Orthorhombic Ge4SeTe3 from first principles

This crystal was derived from Pb4SeTe3 (Cmmm) by replacing Pb by Ge.

Method
The geometry is from PBEsol (our DFT code, 420 eV cutoff) under symmetry constraints. Single-point runs followed with the hybrid HSE06 (VASP). Values from the machine-learned potential PET-MAD-S 1.6 follow a separate relaxation.

Computing times, on virtual CPUs of a shared AMD EPYC server
Method | k-points | One run
PBEsol (our DFT code) | 4×4×6 | 26 s on 1 CPU
r2SCAN (our DFT code) | 4×4×6 | 40 s on 1 CPU
HSE06 (VASP) | 2×2×4 | not given
HISS (our DFT code) | 2×2×4 | 65 s on 1 CPU
PET-MAD-S 1.6 | n/a | under 1 s on 1 CPU
One run is the wall time to compute the 8-atom cell from scratch, at fixed geometry with those k-points, plus any analysis of its bands, orbitals and charges, which differs between methods.

A machine-learned potential finds that this structure, once disturbed, distorts and gains at least 28 meV per atom. Spin-orbit coupling is left out of the properties listed below, though the crystal holds Te.

Structure
The crystal is orthorhombic (Cmmm). Its primitive cell in extended XYZ format, in Å:
8
Lattice="4.1141 -5.8259 0 4.1141 5.8259 0 0 0 4.1177" pbc="T T T"
Se 0 0 2.059
Te 4.114 0 2.059
Te 2.057 2.913 0
Te 2.057 -2.913 0
Ge 1.965 0 0
Ge 6.263 0 0
Ge 4.114 -2.982 2.059
Ge 4.114 2.982 2.059

Properties
Property | Method and value
Band gap (eV) | PBEsol gives 0.00, HSE06 gives 0.24
Formation energy (eV/atom) | PBEsol gives −0.115, PET-MAD-S 1.6 gives −0.032
Volume per atom (Å³) | PBEsol gives 24.67, PET-MAD-S 1.6 gives 25.61
Bulk modulus (GPa) | PBEsol gives 58, PET-MAD-S 1.6 gives 52
Shear modulus (GPa) | PBEsol gives 44, PET-MAD-S 1.6 gives 38

It has no band gap in PBEsol. mBEEF in the program VASP has no result, as its relaxation didn't settle in 14 steps.

Experiment
A sample of this composition has been made, with a cell that fits R3m (Shekhawat et al., 2021).

Stability
The polar vibrations of monochalcogenides of Ge, Sn or Pb are sensitive to the pseudopotential, the basis and, with a narrow gap or none, the k-mesh. Under one functional, two programs can differ on them by tens of cm⁻¹, and even on whether the cell is stable, so a difference between methods needn't come from the functional. At 0 K, PBEsol finds it unstable, with imaginary vibration at the zone centre (down to 89i cm⁻¹).